Relaxed structures: Sn2Ge3

In Sn2Ge3, every Sn atom was replaced by Si or Pb. Each began in the structure of Sn2Ge3, and the atoms and the lattice relaxed within its symmetry.

Sn2Ge3 (Imma), relaxed in PBEsol (our DFT code):
{"group": "Imma", "cell": {"a": 4.251, "b": 4.271, "c": 30.263}, "sites": [["Ge", "4e", 0, 0.25, 0.0221], ["Ge", "4e", 0, 0.25, 0.6249], ["Ge", "4e", 0, 0.25, 0.8304], ["Sn", "4e", 0, 0.25, 0.2206], ["Sn", "4e", 0, 0.25, 0.4263]]}

Sn2Ge3 (Imma), relaxed in LDA (CP2K):
{"group": "Imma", "cell": {"a": 4.19, "b": 4.201, "c": 29.742}, "sites": [["Ge", "4e", 0, 0.25, 0.0224], ["Ge", "4e", 0, 0.25, 0.625], ["Ge", "4e", 0, 0.25, 0.8301], ["Sn", "4e", 0, 0.25, 0.221], ["Sn", "4e", 0, 0.25, 0.4262]]}

Si2Ge3 (Imma), relaxed in LDA (CP2K):
{"group": "Imma", "cell": {"a": 3.896, "b": 3.898, "c": 27.429}, "sites": [["Ge", "4e", 0, 0.25, 0.0259], ["Ge", "4e", 0, 0.25, 0.6248], ["Ge", "4e", 0, 0.25, 0.8235], ["Si", "4e", 0, 0.25, 0.2261], ["Si", "4e", 0, 0.25, 0.4247]]}

Pb2Ge3 (Imma), relaxed in PBEsol (our DFT code):
{"group": "Imma", "cell": {"a": 4.246, "b": 4.387, "c": 31.934}, "sites": [["Ge", "4e", 0, 0.25, 0.0201], ["Ge", "4e", 0, 0.25, 0.6238], ["Ge", "4e", 0, 0.25, 0.8336], ["Pb", "4e", 0, 0.25, 0.2173], ["Pb", "4e", 0, 0.25, 0.427]]}

Pb2Ge3 (Imma), relaxed in LDA (CP2K):
{"group": "Imma", "cell": {"a": 4.192, "b": 4.296, "c": 30.821}, "sites": [["Ge", "4e", 0, 0.25, 0.0209], ["Ge", "4e", 0, 0.25, 0.6239], ["Ge", "4e", 0, 0.25, 0.8324], ["Pb", "4e", 0, 0.25, 0.2183], ["Pb", "4e", 0, 0.25, 0.4268]]}

Pb2Ge3 (Imma), held on the lattice of Sn2Ge3, relaxed in r2SCAN (our DFT code):
{"group": "Imma", "cell": {"a": 4.262, "b": 4.277, "c": 30.329}, "sites": [["Ge", "4e", 0, 0.25, 0.0206], ["Ge", "4e", 0, 0.25, 0.6245], ["Ge", "4e", 0, 0.25, 0.8338], ["Pb", "4e", 0, 0.25, 0.2181], ["Pb", "4e", 0, 0.25, 0.4273]]}

Pb2Ge3 (Imma), held on the lattice of Sn2Ge3, relaxed in PBEsol (our DFT code):
{"group": "Imma", "cell": {"a": 4.251, "b": 4.271, "c": 30.263}, "sites": [["Ge", "4e", 0, 0.25, 0.0205], ["Ge", "4e", 0, 0.25, 0.6243], ["Ge", "4e", 0, 0.25, 0.834], ["Pb", "4e", 0, 0.25, 0.2178], ["Pb", "4e", 0, 0.25, 0.4274]]}

Pb2Ge3 (Imma), held on the lattice of Sn2Ge3, relaxed in LDA (CP2K):
{"group": "Imma", "cell": {"a": 4.19, "b": 4.201, "c": 29.74}, "sites": [["Ge", "4e", 0, 0.25, 0.0213], ["Ge", "4e", 0, 0.25, 0.6249], ["Ge", "4e", 0, 0.25, 0.8321], ["Pb", "4e", 0, 0.25, 0.2194], ["Pb", "4e", 0, 0.25, 0.4268]]}
